Relaxed structures: In2TeSe

Sheets with different numbers of (0001) layers were taken from layered In2TeSe, stacked as in the bulk. Indices refer to the conventional cell of the ordered crystal (R3m). Each sheet stands free in vacuum, and its atoms and in-plane lattice relaxed.

In2TeSe (R3m), relaxed in PBE+D3(BJ) (VASP):
{"group": "R3m", "cell": {"a": 4.189, "c": 50.739}, "sites": [["In", "3a", 0, 0, 0.4486], ["In", "3a", 0, 0, 0.5036], ["In", "3a", 0, 0, 0.9403], ["In", "3a", 0, 0, 0.9953], ["Se", "3a", 0, 0, 0.1939], ["Se", "3a", 0, 0, 0.5834], ["Te", "3a", 0, 0, 0.0863], ["Te", "3a", 0, 0, 0.691]]}

A sheet of In2TeSe (R3m), 2 layers, relaxed in PBE+D3(BJ) (VASP):
8
Lattice="4.1807 0 0 -2.0903 3.6206 0 0 0 26.7715" pbc="T T F"
Te 0 0 6.462
In 2.09 1.207 7.941
In 2.09 1.207 10.734
Se 0 0 11.939
Se 2.09 1.207 14.831
In 0 2.414 16.036
In 0 2.414 18.828
Te 2.09 1.207 20.306

A sheet of In2TeSe (R3m), 3 layers, relaxed in PBE+D3(BJ) (VASP):
12
Lattice="4.1818 0 0 -2.0909 3.6216 0 0 0 35.3723" pbc="T T F"
Te 0 0 6.474
In 2.091 1.207 7.952
In 2.091 1.207 10.744
Se 0 0 11.947
Se 2.091 1.207 14.804
In 0 2.414 16.003
In 0 2.414 18.795
Te 2.091 1.207 20.275
Te 0 2.414 23.426
In 0 0 24.902
In 0 0 27.696
Se 0 2.414 28.905
